Relaxed structures: Cu2SnS2Se

In Cu2SnS2Se, every Cu atom was replaced by Ag or Au. Each began in the structure of Cu2SnS2Se, and the atoms and the lattice relaxed within its symmetry.

Cu2SnS2Se (Cmc21), relaxed in r2SCAN+rVV10:
{"group": "Cmc2_1", "cell": {"a": 11.572, "b": 6.693, "c": 6.426}, "sites": [["Cu", "8b", 0.1799, 0.1551, 0.4992], ["S", "8b", 0.1781, 0.1554, 0.1447], ["Se", "4a", 0, 0.3088, 0.625], ["Sn", "4a", 0, 0.3097, 0.0333]]}

Au2SnS2Se (Cmc21), relaxed in PBEsol (doubtful: two programs disagree under PBEsol):
{"group": "Cmc2_1", "cell": {"a": 11.727, "b": 7.977, "c": 6.624}, "sites": [["Au", "8b", 0.1524, 0.0066, 0.4197], ["S", "8b", 0.1755, 0.1954, 0.1634], ["Se", "4a", 0, 0.3463, 0.6956], ["Sn", "4a", 0, 0.3482, 0.0843]]}

Au2SnS2Se (Cmc21), relaxed in r2SCAN+rVV10:
{"group": "Cmc2_1", "cell": {"a": 11.536, "b": 8.092, "c": 6.591}, "sites": [["Au", "8b", 0.1531, 0.0065, 0.4206], ["S", "8b", 0.1764, 0.1964, 0.164], ["Se", "4a", 0, 0.3517, 0.6933], ["Sn", "4a", 0, 0.3481, 0.0834]]}
